Magnetic moments of Ho5Fe6Co15C4 (P6/mmm)

The starting structure is that of Nd5Co21B4 (P6/mmm), with Nd replaced by Ho, the Co on one of its sites replaced by Fe, and B replaced by C.

VASP relaxed the atoms and the lattice in PBE, with PBE PAW potentials (C, Fe_pv, Co, Ho_3), a 520 eV cutoff, Gaussian smearing of 0.1 eV and 6×6×2 k-points along the computed cell's own vectors. The spins are collinear and spin–orbit coupling is left out, so no moment has an orbital part. An atom's moment is the part within a sphere round it, so the atoms' moments needn't add up to the cell's. In a test, such moments on V to Ni lay typically 0.2 to 0.4 μB from measured ordered moments.

Computing times, on virtual CPUs of a shared Intel Xeon server
Method | k-points | Work | Runs | Total CPU time
PBE (VASP) | 6×6×2 | 1 cell of 30 atoms, relaxed | 2 | 3.7 h
A total includes any relaxation, mostly from another method's geometry, and further runs for band edges, spin states, other properties or references, whose cells and meshes can differ.

The 4f electrons of Ho are frozen in the core, as in Ho³⁺, so no computed moment includes theirs. By Hund's rules the free ion has 10 μB, from spin and orbit together, and a crystal's field can lower that. The PBE formation energy is against the pure elements, each relaxed by the same method, and has no fitted corrections. In a test on known compounds, such values lay typically 0.05 eV per atom from measured enthalpies, and over 0.18 in one case of ten. It doesn't show whether the crystal is stable against other compounds.

The crystal is hexagonal (P6/mmm). Its 30-atom cell in fractional coordinates:
a, b, c = 4.999, 4.999, 17.32 Å; α, β, γ = 90°, 90°, 120°
C 0.3333 0.6667 0.3039
C 0.6667 0.3333 0.3039
C 0.6667 0.3333 0.6961
C 0.3333 0.6667 0.6961
Fe 0 0.5 0.384
Fe 0.5 0 0.384
Fe 0.5 0.5 0.384
Fe 0 0.5 0.616
Fe 0.5 0 0.616
Fe 0.5 0.5 0.616
Co 0.3333 0.6667 0.5
Co 0.6667 0.3333 0.5
Co 0.3333 0.6667 0.1116
Co 0.6667 0.3333 0.1116
Co 0.6667 0.3333 0.8884
Co 0.3333 0.6667 0.8884
Co 0 0.5 0.2287
Co 0.5 0 0.2287
Co 0.5 0.5 0.2287
Co 0 0.5 0.7713
Co 0.5 0 0.7713
Co 0.5 0.5 0.7713
Co 0 0.5 0
Co 0.5 0 0
Co 0.5 0.5 0
Ho 0 0 0.5
Ho 0 0 0.1084
Ho 0 0 0.8916
Ho 0 0 0.3007
Ho 0 0 0.6993

Spin moments in μB, without the 4f electrons of Ho, in the same order of atoms:
PBE: −0.05 −0.05 −0.05 −0.05 1.78 1.78 1.78 1.78 1.78 1.78 1.61 1.61 1.60 1.60 1.60 1.60 0.35 0.35 0.35 0.35 0.35 0.35 1.54 1.54 1.54 −0.37 −0.25 −0.25 −0.22 −0.22

Net spin moment of the 30-atom cell, without the 4f electrons of Ho: PBE gives 25.05 μB
Formation energy: PBE gives −0.145 eV/atom
Volume: PBE gives 12.50 Å³ per atom

In PBE the state given has antiparallel spins that don't cancel, and no gap or one of under 0.1 eV. Its spins started with sizes of 3 μB on Fe and 2.5 μB on Co. The crystal was relaxed from a start with parallel spins. No other order was tried, so the true one is left open. The relaxation kept the symmetry of the atoms and their starting spins. Any distortions of under 0.02 Å were then averaged out.